Relaxed structures: Mn3GeSn2

In Mn3GeSn2, one Sn atom in 12 was replaced by Mg or Sb. All runs used one cell of 36 atoms, in which the atoms and the lattice relaxed.

Mn3GeSn2 (P6/mmm), spin-polarized, relaxed in r2SCAN:
{"group": "P6/mmm", "cell": {"a": 5.2, "c": 4.622}, "sites": [["Ge", "1a", 0, 0, 0], ["Mn", "3f", 0, 0.5, 0], ["Sn", "2d", "1/3", "2/3", 0.5]]}

Mn3GeSn2 (P6/mmm), spin-polarized, relaxed in PBEsol:
{"group": "P6/mmm", "cell": {"a": 5.141, "c": 4.463}, "sites": [["Ge", "1a", 0, 0, 0], ["Mn", "3f", 0, 0.5, 0], ["Sn", "2d", "1/3", "2/3", 0.5]]}

Mg substituting for Sn in Mn3GeSn2 (P6/mmm), 1 in 12, spin-polarized, relaxed in r2SCAN:
{"group": "P-62m", "cell": {"a": 8.993, "c": 9.257}, "sites": [["Ge", "6i", 0, 0.3299, 0.2523], ["Mg", "1b", 0, 0, 0.5], ["Mn", "6i", 0, 0.8329, 0.247], ["Mn", "12l", 0.1661, 0.6653, 0.251], ["Sn", "1a", 0, 0, 0], ["Sn", "2c", "1/3", "2/3", 0], ["Sn", "2d", "1/3", "2/3", 0.5], ["Sn", "3f", 0, 0.6638, 0], ["Sn", "3g", 0, 0.6762, 0.5]]}

Mg substituting for Sn in Mn3GeSn2 (P6/mmm), 1 in 12, spin-polarized, relaxed in PBEsol:
{"group": "P-62m", "cell": {"a": 8.886, "c": 8.967}, "sites": [["Ge", "6i", 0, 0.3304, 0.2481], ["Mg", "1a", 0, 0, 0], ["Mn", "6i", 0, 0.8331, 0.2538], ["Mn", "12l", 0.1658, 0.665, 0.2492], ["Sn", "1b", 0, 0, 0.5], ["Sn", "2c", "1/3", "2/3", 0], ["Sn", "2d", "1/3", "2/3", 0.5], ["Sn", "3f", 0, 0.6775, 0], ["Sn", "3g", 0, 0.6645, 0.5]]}

Sb substituting for Sn in Mn3GeSn2 (P6/mmm), 1 in 12, spin-polarized, relaxed in r2SCAN:
{"group": "P-62m", "cell": {"a": 9.012, "c": 9.229}, "sites": [["Ge", "6i", 0, 0.3347, 0.2496], ["Mn", "6i", 0, 0.8336, 0.2514], ["Mn", "12l", 0.167, 0.6675, 0.2499], ["Sb", "1b", 0, 0, 0.5], ["Sn", "1a", 0, 0, 0], ["Sn", "2c", "1/3", "2/3", 0], ["Sn", "2d", "1/3", "2/3", 0.5], ["Sn", "3f", 0, 0.6673, 0], ["Sn", "3g", 0, 0.6623, 0.5]]}

Sb substituting for Sn in Mn3GeSn2 (P6/mmm), 1 in 12, spin-polarized, relaxed in PBEsol:
{"group": "P-62m", "cell": {"a": 8.906, "c": 8.902}, "sites": [["Ge", "6i", 0, 0.6655, 0.2496], ["Mn", "6i", 0, 0.1662, 0.252], ["Mn", "12l", 0.167, 0.4994, 0.2499], ["Sb", "1b", 0, 0, 0.5], ["Sn", "1a", 0, 0, 0], ["Sn", "2c", "1/3", "2/3", 0], ["Sn", "2d", "1/3", "2/3", 0.5], ["Sn", "3f", 0, 0.3323, 0], ["Sn", "3g", 0, 0.3371, 0.5]]}
